Relaxed structures: NiO2

Superlattices of NiO2 and PtO2 were built with (0001) interfaces. Each has n planes of Ni and then n of Pt, and n was varied. Each stands free: its atoms and lattice relaxed, so the two kinds of layer share one in-plane lattice. The two pure crystals are given unstrained, in the same structure.

NiPtO4 (P-3m1), 1 + 1 superlattice, relaxed in rVV10:
{"group": "P-3m1", "cell": {"a": 3.035, "c": 8.345}, "sites": [["Ni", "1b", 0, 0, 0.5], ["O", "2d", "1/3", "2/3", 0.1251], ["O", "2d", "1/3", "2/3", 0.6043], ["Pt", "1a", 0, 0, 0]]}

NiPtO4 (P-3m1), 2 + 2 superlattice, relaxed in r2SCAN+rVV10:
{"group": "P-3m1", "cell": {"a": 2.963, "c": 16.766}, "sites": [["Ni", "2c", 0, 0, 0.3802], ["O", "2d", "1/3", "2/3", 0.192], ["O", "2d", "1/3", "2/3", 0.4316], ["O", "2d", "1/3", "2/3", 0.6713], ["O", "2d", "1/3", "2/3", 0.9318], ["Pt", "2c", 0, 0, 0.1302]]}

NiPtO4 (P-3m1), 2 + 2 superlattice, relaxed in rVV10:
{"group": "P-3m1", "cell": {"a": 3.036, "c": 16.664}, "sites": [["Ni", "2c", 0, 0, 0.3805], ["O", "2d", "1/3", "2/3", 0.1928], ["O", "2d", "1/3", "2/3", 0.4326], ["O", "2d", "1/3", "2/3", 0.6718], ["O", "2d", "1/3", "2/3", 0.9325], ["Pt", "2c", 0, 0, 0.1302]]}

NiPtO4 (P-3m1), 3 + 3 superlattice, relaxed in r2SCAN+rVV10:
{"group": "P-3m1", "cell": {"a": 2.963, "c": 25.144}, "sites": [["Ni", "1b", 0, 0, 0.5], ["Ni", "2c", 0, 0, 0.3402], ["O", "2d", "1/3", "2/3", 0.0413], ["O", "2d", "1/3", "2/3", 0.2147], ["O", "2d", "1/3", "2/3", 0.3745], ["O", "2d", "1/3", "2/3", 0.5343], ["O", "2d", "1/3", "2/3", 0.6941], ["O", "2d", "1/3", "2/3", 0.8678], ["Pt", "1a", 0, 0, 0], ["Pt", "2c", 0, 0, 0.1735]]}

NiPtO4 (P-3m1), 3 + 3 superlattice, relaxed in rVV10:
{"group": "P-3m1", "cell": {"a": 3.037, "c": 24.985}, "sites": [["Ni", "1b", 0, 0, 0.5], ["Ni", "2c", 0, 0, 0.3405], ["O", "2d", "1/3", "2/3", 0.0417], ["O", "2d", "1/3", "2/3", 0.2153], ["O", "2d", "1/3", "2/3", 0.3752], ["O", "2d", "1/3", "2/3", 0.5348], ["O", "2d", "1/3", "2/3", 0.6943], ["O", "2d", "1/3", "2/3", 0.8682], ["Pt", "1a", 0, 0, 0], ["Pt", "2c", 0, 0, 0.1736]]}

NiPtO4 (P-3m1), 4 + 4 superlattice, relaxed in r2SCAN+rVV10:
{"group": "P-3m1", "cell": {"a": 2.963, "c": 33.526}, "sites": [["Ni", "2c", 0, 0, 0.3201], ["Ni", "2c", 0, 0, 0.44], ["O", "2d", "1/3", "2/3", 0.0959], ["O", "2d", "1/3", "2/3", 0.226], ["O", "2d", "1/3", "2/3", 0.3458], ["O", "2d", "1/3", "2/3", 0.4657], ["O", "2d", "1/3", "2/3", 0.5857], ["O", "2d", "1/3", "2/3", 0.7056], ["O", "2d", "1/3", "2/3", 0.8359], ["O", "2d", "1/3", "2/3", 0.9659], ["Pt", "2c", 0, 0, 0.065], ["Pt", "2c", 0, 0, 0.1951]]}

NiPtO4 (P-3m1), 4 + 4 superlattice, relaxed in rVV10:
{"group": "P-3m1", "cell": {"a": 3.037, "c": 33.313}, "sites": [["Ni", "2c", 0, 0, 0.3204], ["Ni", "2c", 0, 0, 0.4401], ["O", "2d", "1/3", "2/3", 0.0963], ["O", "2d", "1/3", "2/3", 0.2265], ["O", "2d", "1/3", "2/3", 0.3464], ["O", "2d", "1/3", "2/3", 0.4662], ["O", "2d", "1/3", "2/3", 0.586], ["O", "2d", "1/3", "2/3", 0.7058], ["O", "2d", "1/3", "2/3", 0.8361], ["O", "2d", "1/3", "2/3", 0.9663], ["Pt", "2c", 0, 0, 0.065], ["Pt", "2c", 0, 0, 0.1952]]}

PtO2 (P-3m1), relaxed in r2SCAN+rVV10:
{"group": "P-3m1", "cell": {"a": 3.122, "c": 4.025}, "sites": [["O", "2d", "1/3", "2/3", 0.2308], ["Pt", "1a", 0, 0, 0]]}

PtO2 (P-3m1), relaxed in rVV10:
{"group": "P-3m1", "cell": {"a": 3.188, "c": 4.067}, "sites": [["O", "2d", "1/3", "2/3", 0.2323], ["Pt", "1a", 0, 0, 0]]}
